Crystal record: Na8CrAs4 (Fd-3m)

The starting structure is that of Na8TiAs4 (Fd-3m), with Ti replaced by Cr.

VASP relaxed the atoms and the lattice in PBE, with PBE PAW potentials (Na_pv, Cr_pv, As), a 520 eV cutoff, Gaussian smearing of 0.1 eV and 3×3×3 k-points along the computed cell's own vectors. The spins are collinear and spin–orbit coupling is left out, so no moment has an orbital part. An atom's moment is the part within a sphere round it, so the atoms' moments needn't add up to the cell's. In a test, such moments on V to Ni lay typically 0.2 to 0.4 μB from measured ordered moments. In a test, a search of spin orders like the one below ended with antiparallel spins for three in four known antiferromagnets, and with parallel ones for seven in eight ferromagnets.

Computing times, on virtual CPUs of a shared Intel Xeon server
Method | k-points | Work | Runs | Total CPU time
PBE (VASP) | 3×3×3 | 1 cell of 26 atoms, relaxed | 3 | 49 min
A total includes any relaxation, mostly from another method's geometry, and further runs for band edges, spin states, other properties or references, whose cells and meshes can differ.

The PBE formation energy is against the pure elements, each relaxed by the same method, and has no fitted corrections. In a test on known compounds, such values lay typically 0.05 eV per atom from measured enthalpies, and over 0.18 in one case of ten. It doesn't show whether the crystal is stable against other compounds.

Property | Method and value
Net spin moment of the 26-atom cell | PBE gives 4.00 μB
Formation energy | PBE gives −0.385 eV/atom
Volume | PBE gives 25.09 Å³ per atom

In PBE the state given has parallel spins, and no gap or one of under 0.1 eV. Its spins started with sizes of 3 μB on Cr. The crystal was first relaxed from a start with parallel spins, and one other pattern of signs was then tried at that geometry. The first state is the one given. The other had antiparallel spins that cancel, and lay 63 meV per atom of Cr above it. An order that wasn't tried may lie lower. The relaxation kept the symmetry of the atoms and their starting spins. Any distortions of under 0.02 Å were then averaged out.

The crystal is cubic, Fd-3m (No. 227, origin choice 1), with a = 13.767 Å. These and the sites are of the conventional cell, and the computed one has 26 atoms.

Element | Site | Position | Spin moment in PBE (μB)
Na | 16d | 0.1250, 0.1250, 0.6250 | 0.00
Na | 48f | 0, 0, 0.2201 | 0.00
Cr | 8b | 0, 0, 1/2 | 2.29
As | 32e | 0.1026, 0.1026, 0.3974 | −0.08